Computed properties of Pb7S6Se (R-3m)

The starting structure is that of PbS (Fm-3m), with 1/7 of the S replaced by Se in one ordered arrangement.

How was it computed?
r2SCAN: meta-GGA DFT (VASP), gave the structure
PBEsol: plane-wave DFT (VASP), relaxed for itself
PET-OMat-S: machine-learned potential, relaxed for itself

Computing times, on virtual CPUs of a shared Intel Xeon server
Method | k-points | One run
r2SCAN (VASP) | 6×6×6 | 3 min on 6 CPUs
PBEsol (VASP) | 6×6×6 | 2.5 min on 4 CPUs
SCAN (VASP) | 6×6×6 | 20 min on 6 CPUs
PET-OMat-S | n/a | under 1 s on 1 CPU
One run is the wall time to compute the 14-atom cell from scratch, at fixed geometry with those k-points, plus any analysis of its bands, orbitals and charges, which differs between methods.

The formation energy's elemental references include the S8 molecule.

Where are the atoms?
The crystal is trigonal (R-3m). Its primitive cell in fractional coordinates:
a, b, c = 4.246, 4.246, 24.378 Å; α, β, γ = 95°, 95°, 60°
S 0.2845 0.2845 0.8536
S 0.5707 0.5707 0.7122
S 0.8569 0.8569 0.5707
S 0.1431 0.1431 0.4293
S 0.4293 0.4293 0.2878
S 0.7155 0.7155 0.1464
Se 0 0 0
Pb 0.6414 0.6414 0.9241
Pb 0.9276 0.9276 0.7828
Pb 0.2138 0.2138 0.6414
Pb 0.5 0.5 0.5
Pb 0.7862 0.7862 0.3586
Pb 0.0724 0.0724 0.2172
Pb 0.3586 0.3586 0.0759

What is known of its stability?
The polar vibrations of monochalcogenides of Ge, Sn or Pb are sensitive to the pseudopotential, the basis and, with a narrow gap or none, the k-mesh. Under one functional, two programs can differ on them by tens of cm⁻¹, and even on whether the cell is stable, so a difference between methods needn't come from the functional. At 0 K, PBEsol finds no imaginary vibration at the zone centre.

What does the calculation predict?
Property | r2SCAN | PBEsol | PET-OMat-S
Formation energy (eV/atom) | −0.676 | −0.550 | −0.554
Bulk modulus (GPa) | n/a | n/a | 48